Computed properties of Nb2RuC (P63/mmc)

This crystal was built from Ti2RuC (P63/mmc; itself made from Ti2AlC by substitution) by replacing Ti by Nb.

Method
Our DFT code relaxed the cell in PBEsol, with our DFT code's soft PAW datasets, plane waves to 420 eV, Gaussian smearing of 0.1 eV. A copy was also relaxed with the machine-learned potential MACE-MPA-0.

Computing times, on virtual CPUs of a shared Intel Xeon (Granite Rapids) server
Method | k-points | One run
PBEsol (our DFT code) | 16×16×3 | 48 s on 1 CPU
MACE-MPA-0 | n/a | under 1 s on 1 CPU
One run is the wall time to compute the 8-atom cell from scratch, at fixed geometry with those k-points, plus any analysis of its bands, orbitals and charges, which differs between methods.

The density of states is a broadened average over interpolated bands, and can be 20% or more from the value at the Fermi level itself. The formation energy's elemental references include diamond-cubic C.

Structure
The crystal is hexagonal (P63/mmc). Its primitive cell in POSCAR format:
Nb2RuC
1.0
3.0452 0 0
-1.5226 2.6372 0
0 0 13.4881
C Nb Ru
2 4 2
Direct
0 0 0
0 0 0.5
0.3333 0.6667 0.0935
0.6667 0.3333 0.5935
0.6667 0.3333 0.9065
0.3333 0.6667 0.4065
0.3333 0.6667 0.75
0.6667 0.3333 0.25

Stability
At 0 K, PBEsol finds an imaginary vibration in a supercell of 144 atoms, which may only come from too few k-points, though PBEsol in the program VASP finds no imaginary vibration at the zone centre.

Properties
Property | PBEsol | MACE-MPA-0
Formation energy (eV/atom) | −0.372 | −0.343
Volume per atom (Å³) | 13.54 | 14.11
Bulk modulus (GPa) | 257 | 222
Density of states at E_F (states/eV per atom) | 0.62 | n/a
Shear modulus (GPa) | 86 | 69
Debye temperature from elasticity (K) | 431 | 388
Highest phonon at Γ (cm⁻¹) | 648 | 541

It has no band gap in PBEsol, and the states at the Fermi level are mainly Nb d and Ru d.